Triclinic Zn3InAl6 from first principles

This crystal was built from Zn2Al3 (C2/m; itself made from Al by substitution) by replacing 25% of the Zn by In in an ordered pattern.

Structure relaxed by PBEsol in the program VASP. Relaxed separately: the machine-learned potential MACE-MPA-0.

Computing times, on virtual CPUs of a shared server
Method | k-points | One run
PBEsol (VASP) | 7×6×6 | 4.4 min on 2 CPUs
MACE-MPA-0 | n/a | under 1 s on 1 CPU
One run is the wall time to compute the 10-atom cell from scratch, at fixed geometry with those k-points, plus any analysis of its bands, orbitals and charges, which differs between methods.

The density of states is a broadened average over interpolated bands, and can be 20% or more from the value at the Fermi level itself. In a related crystal, the density of states within 0.4 eV of E_F still moved on a denser k-mesh. The k-mesh alone changes the proportions of a cell here by 5.3%, so axial ratios and single lattice constants are uncertain by about that much.

Formation energy (eV/atom): PBEsol gives 0.075, MACE-MPA-0 gives 0.079
Volume per atom (Å³): PBEsol gives 16.67, MACE-MPA-0 gives 17.40
Bulk modulus (GPa): MACE-MPA-0 gives 61
Density of states within 0.4 eV of E_F (states/eV per atom): PBEsol gives 0.38

It has no band gap in PBEsol. Local-orbital PBE in the program CP2K has no result, as its relaxation didn't settle in 14 steps.

At 0 K, MACE-MPA-0 finds no imaginary vibration in a supercell of 80 atoms. In PBEsol it is unstable against its elements.

The crystal is triclinic (P1). Its primitive cell in JSON:
{"lattice_angstrom": [[-2.3885, 1.4537, -4.1879], [-0.028, 5.5841, -0.0633], [4.7552, -1.3783, -4.2003]], "species": ["Al", "Al", "Al", "Al", "Al", "Al", "In", "Zn", "Zn", "Zn"], "fractional": [[0.206, 0.8482, 0.612], [0.1996, 0.3499, 0.6127], [0.7987, 0.1588, 0.4088], [0.8176, 0.6472, 0.4044], [0.0073, 0.7382, 0.9934], [0.9632, 0.2589, 0.0], [0.4057, 0.9519, 0.1856], [0.3936, 0.4598, 0.2115], [0.6062, 0.0473, 0.7842], [0.6022, 0.5398, 0.7875]]}